Relaxed structures: ZrNb2ReS8

Biaxial strain was applied to ZrNb2ReS8 in the (0001) plane. Positive strain is tensile. The atoms and the rest of the lattice relaxed, so that the only stress is the imposed one.

ZrNb2ReS8 (P3m1), spin-polarized, relaxed in rVV10:
{"group": "P3m1", "cell": {"a": 3.411, "c": 24.243}, "sites": [["Nb", "1b", "1/3", "2/3", 0.8722], ["Nb", "1c", "2/3", "1/3", 0.1236], ["Re", "1c", "2/3", "1/3", 0.6266], ["S", "1b", "1/3", "2/3", 0.0592], ["S", "1b", "1/3", "2/3", 0.188], ["S", "1b", "1/3", "2/3", 0.5668], ["S", "1b", "1/3", "2/3", 0.6865], ["S", "1c", "2/3", "1/3", 0.3107], ["S", "1c", "2/3", "1/3", 0.4455], ["S", "1c", "2/3", "1/3", 0.8073], ["S", "1c", "2/3", "1/3", 0.9361], ["Zr", "1b", "1/3", "2/3", 0.3774]]}

ZrNb2ReS8 (P3m1), -1.6% biaxial strain in the (0001) plane, spin-polarized, relaxed in rVV10:
{"group": "P3m1", "cell": {"a": 3.357, "c": 24.37}, "sites": [["Nb", "1b", "1/3", "2/3", 0.8718], ["Nb", "1c", "2/3", "1/3", 0.1236], ["Re", "1c", "2/3", "1/3", 0.6267], ["S", "1b", "1/3", "2/3", 0.0588], ["S", "1b", "1/3", "2/3", 0.1884], ["S", "1b", "1/3", "2/3", 0.5664], ["S", "1b", "1/3", "2/3", 0.6871], ["S", "1c", "2/3", "1/3", 0.3107], ["S", "1c", "2/3", "1/3", 0.4462], ["S", "1c", "2/3", "1/3", 0.8065], ["S", "1c", "2/3", "1/3", 0.9361], ["Zr", "1b", "1/3", "2/3", 0.3777]]}

ZrNb2ReS8 (P3m1), -1.6% biaxial strain in the (0001) plane, spin-polarized, relaxed in HSE06+D3(BJ) (doubtful):
{"group": "P3m1", "cell": {"a": 3.266, "c": 23.454}, "sites": [["Nb", "1b", "1/3", "2/3", 0.8719], ["Nb", "1c", "2/3", "1/3", 0.1232], ["Re", "1c", "2/3", "1/3", 0.6267], ["S", "1b", "1/3", "2/3", 0.0568], ["S", "1b", "1/3", "2/3", 0.1898], ["S", "1b", "1/3", "2/3", 0.5654], ["S", "1b", "1/3", "2/3", 0.688], ["S", "1c", "2/3", "1/3", 0.309], ["S", "1c", "2/3", "1/3", 0.4481], ["S", "1c", "2/3", "1/3", 0.805], ["S", "1c", "2/3", "1/3", 0.938], ["Zr", "1b", "1/3", "2/3", 0.3778]]}

ZrNb2ReS8 (P3m1), -0.8% biaxial strain in the (0001) plane, spin-polarized, relaxed in rVV10:
{"group": "P3m1", "cell": {"a": 3.384, "c": 24.305}, "sites": [["Nb", "1b", "1/3", "2/3", 0.8721], ["Nb", "1c", "2/3", "1/3", 0.1236], ["Re", "1c", "2/3", "1/3", 0.6267], ["S", "1b", "1/3", "2/3", 0.0589], ["S", "1b", "1/3", "2/3", 0.1882], ["S", "1b", "1/3", "2/3", 0.5666], ["S", "1b", "1/3", "2/3", 0.6868], ["S", "1c", "2/3", "1/3", 0.3107], ["S", "1c", "2/3", "1/3", 0.4458], ["S", "1c", "2/3", "1/3", 0.807], ["S", "1c", "2/3", "1/3", 0.9361], ["Zr", "1b", "1/3", "2/3", 0.3775]]}

ZrNb2ReS8 (P3m1), -0.8% biaxial strain in the (0001) plane, spin-polarized, relaxed in HSE06+D3(BJ) (doubtful):
{"group": "P3m1", "cell": {"a": 3.292, "c": 23.409}, "sites": [["Nb", "1b", "1/3", "2/3", 0.8721], ["Nb", "1c", "2/3", "1/3", 0.1233], ["Re", "1c", "2/3", "1/3", 0.6267], ["S", "1b", "1/3", "2/3", 0.057], ["S", "1b", "1/3", "2/3", 0.1896], ["S", "1b", "1/3", "2/3", 0.5658], ["S", "1b", "1/3", "2/3", 0.6877], ["S", "1c", "2/3", "1/3", 0.309], ["S", "1c", "2/3", "1/3", 0.4476], ["S", "1c", "2/3", "1/3", 0.8055], ["S", "1c", "2/3", "1/3", 0.938], ["Zr", "1b", "1/3", "2/3", 0.3776]]}

ZrNb2ReS8 (P3m1), +0.8% biaxial strain in the (0001) plane, spin-polarized, relaxed in rVV10:
{"group": "P3m1", "cell": {"a": 3.438, "c": 24.18}, "sites": [["Nb", "1b", "1/3", "2/3", 0.8725], ["Nb", "1c", "2/3", "1/3", 0.1236], ["Re", "1c", "2/3", "1/3", 0.6265], ["S", "1b", "1/3", "2/3", 0.0593], ["S", "1b", "1/3", "2/3", 0.1878], ["S", "1b", "1/3", "2/3", 0.5669], ["S", "1b", "1/3", "2/3", 0.6862], ["S", "1c", "2/3", "1/3", 0.3108], ["S", "1c", "2/3", "1/3", 0.4452], ["S", "1c", "2/3", "1/3", 0.8077], ["S", "1c", "2/3", "1/3", 0.9362], ["Zr", "1b", "1/3", "2/3", 0.3773]]}

ZrNb2ReS8 (P3m1), +0.8% biaxial strain in the (0001) plane, spin-polarized, relaxed in HSE06+D3(BJ):
{"group": "P3m1", "cell": {"a": 3.345, "c": 23.31}, "sites": [["Nb", "1b", "1/3", "2/3", 0.8725], ["Nb", "1c", "2/3", "1/3", 0.1233], ["Re", "1c", "2/3", "1/3", 0.6267], ["S", "1b", "1/3", "2/3", 0.0576], ["S", "1b", "1/3", "2/3", 0.1892], ["S", "1b", "1/3", "2/3", 0.5663], ["S", "1b", "1/3", "2/3", 0.6871], ["S", "1c", "2/3", "1/3", 0.309], ["S", "1c", "2/3", "1/3", 0.4468], ["S", "1c", "2/3", "1/3", 0.8063], ["S", "1c", "2/3", "1/3", 0.9379], ["Zr", "1b", "1/3", "2/3", 0.3772]]}

ZrNb2ReS8 (P3m1), +1.6% biaxial strain in the (0001) plane, spin-polarized, relaxed in rVV10:
{"group": "P3m1", "cell": {"a": 3.466, "c": 24.107}, "sites": [["Nb", "1b", "1/3", "2/3", 0.8726], ["Nb", "1c", "2/3", "1/3", 0.1236], ["Re", "1c", "2/3", "1/3", 0.6265], ["S", "1b", "1/3", "2/3", 0.0595], ["S", "1b", "1/3", "2/3", 0.1877], ["S", "1b", "1/3", "2/3", 0.5671], ["S", "1b", "1/3", "2/3", 0.6861], ["S", "1c", "2/3", "1/3", 0.3108], ["S", "1c", "2/3", "1/3", 0.4449], ["S", "1c", "2/3", "1/3", 0.8079], ["S", "1c", "2/3", "1/3", 0.9361], ["Zr", "1b", "1/3", "2/3", 0.3771]]}

ZrNb2ReS8 (P3m1), +1.6% biaxial strain in the (0001) plane, spin-polarized, relaxed in r2SCAN+D3(BJ):
{"group": "P3m1", "cell": {"a": 3.422, "c": 24.096}, "sites": [["Nb", "1b", "1/3", "2/3", 0.8725], ["Nb", "1c", "2/3", "1/3", 0.1232], ["Re", "1c", "2/3", "1/3", 0.6268], ["S", "1b", "1/3", "2/3", 0.0598], ["S", "1b", "1/3", "2/3", 0.1867], ["S", "1b", "1/3", "2/3", 0.5685], ["S", "1b", "1/3", "2/3", 0.6852], ["S", "1c", "2/3", "1/3", 0.3114], ["S", "1c", "2/3", "1/3", 0.4442], ["S", "1c", "2/3", "1/3", 0.8087], ["S", "1c", "2/3", "1/3", 0.9356], ["Zr", "1b", "1/3", "2/3", 0.3773]]}

ZrNb2ReS8 (P3m1), +1.6% biaxial strain in the (0001) plane, spin-polarized, relaxed in HSE06+D3(BJ):
{"group": "P3m1", "cell": {"a": 3.372, "c": 23.268}, "sites": [["Nb", "1b", "1/3", "2/3", 0.8726], ["Nb", "1c", "2/3", "1/3", 0.1234], ["Re", "1c", "2/3", "1/3", 0.6266], ["S", "1b", "1/3", "2/3", 0.0578], ["S", "1b", "1/3", "2/3", 0.189], ["S", "1b", "1/3", "2/3", 0.5665], ["S", "1b", "1/3", "2/3", 0.6868], ["S", "1c", "2/3", "1/3", 0.3091], ["S", "1c", "2/3", "1/3", 0.4464], ["S", "1c", "2/3", "1/3", 0.8067], ["S", "1c", "2/3", "1/3", 0.9378], ["Zr", "1b", "1/3", "2/3", 0.3771]]}

ZrNb2ReS8 (P3m1), +1.6% biaxial strain in the (0001) plane, other dimensions held, spin-polarized, relaxed in rVV10:
{"group": "P3m1", "cell": {"a": 3.466, "c": 24.243}, "sites": [["Nb", "1b", "1/3", "2/3", 0.8725], ["Nb", "1c", "2/3", "1/3", 0.1236], ["Re", "1c", "2/3", "1/3", 0.6266], ["S", "1b", "1/3", "2/3", 0.0598], ["S", "1b", "1/3", "2/3", 0.1874], ["S", "1b", "1/3", "2/3", 0.5675], ["S", "1b", "1/3", "2/3", 0.6858], ["S", "1c", "2/3", "1/3", 0.3111], ["S", "1c", "2/3", "1/3", 0.4446], ["S", "1c", "2/3", "1/3", 0.8082], ["S", "1c", "2/3", "1/3", 0.9357], ["Zr", "1b", "1/3", "2/3", 0.3772]]}

ZrNb2ReS8 (P3m1), +1.6% biaxial strain in the (0001) plane, other dimensions held, spin-polarized, relaxed in HSE06+D3(BJ):
{"group": "P3m1", "cell": {"a": 3.372, "c": 23.355}, "sites": [["Nb", "1b", "1/3", "2/3", 0.8727], ["Nb", "1c", "2/3", "1/3", 0.1233], ["Re", "1c", "2/3", "1/3", 0.6266], ["S", "1b", "1/3", "2/3", 0.0579], ["S", "1b", "1/3", "2/3", 0.1887], ["S", "1b", "1/3", "2/3", 0.5667], ["S", "1b", "1/3", "2/3", 0.6865], ["S", "1c", "2/3", "1/3", 0.3094], ["S", "1c", "2/3", "1/3", 0.4463], ["S", "1c", "2/3", "1/3", 0.8069], ["S", "1c", "2/3", "1/3", 0.9376], ["Zr", "1b", "1/3", "2/3", 0.3772]]}
